Relaxed structures: MoTaTe4

One point defect at a time was put into MoTaTe4: Te vacancy (next to 3 Mo); Te interstitial. The perfect cell has 24 atoms. Its lattice was held, and the atoms relaxed.

A neutral Te vacancy (next to 3 Mo) in MoTaTe4 (P-6m2), 24-atom cell, relaxed in rev-vdW-DF2 (VASP):
{"group": "P3m1", "cell": {"a": 7.211, "c": 13.894}, "sites": [["Mo", "1c", "2/3", "1/3", 0.9987], ["Mo", "3d", 0.161, 0.322, 0.9998], ["Ta", "1a", 0, 0, 0.5002], ["Ta", "3d", 0.507, 0.0141, 0.5006], ["Te", "1a", 0, 0, 0.8697], ["Te", "1c", "2/3", "1/3", 0.3605], ["Te", "1c", "2/3", "1/3", 0.6401], ["Te", "3d", 0.0072, 0.5036, 0.8728], ["Te", "3d", 0.1673, 0.3346, 0.6319], ["Te", "3d", 0.1677, 0.3354, 0.3682], ["Te", "3d", 0.5007, 0.0013, 0.1273]]}

A neutral Te interstitial in MoTaTe4 (P-6m2), 24-atom cell, relaxed in rev-vdW-DF2 (VASP):
{"group": "P3m1", "cell": {"a": 7.211, "c": 13.894}, "sites": [["Mo", "1c", "2/3", "1/3", 0.022], ["Mo", "3d", 0.1638, 0.3276, 0.0244], ["Ta", "1c", "2/3", "1/3", 0.4936], ["Ta", "3d", 0.1865, 0.373, 0.4864], ["Te", "1a", 0, 0, 0.1534], ["Te", "1a", 0, 0, 0.8917], ["Te", "1b", "1/3", "2/3", 0.3409], ["Te", "1b", "1/3", "2/3", 0.6399], ["Te", "1c", "2/3", "1/3", 0.7288], ["Te", "3d", 0.0072, 0.5036, 0.8982], ["Te", "3d", 0.2963, 0.1481, 0.613], ["Te", "3d", 0.3339, 0.167, 0.362], ["Te", "3d", 0.5014, 0.0028, 0.1497]]}
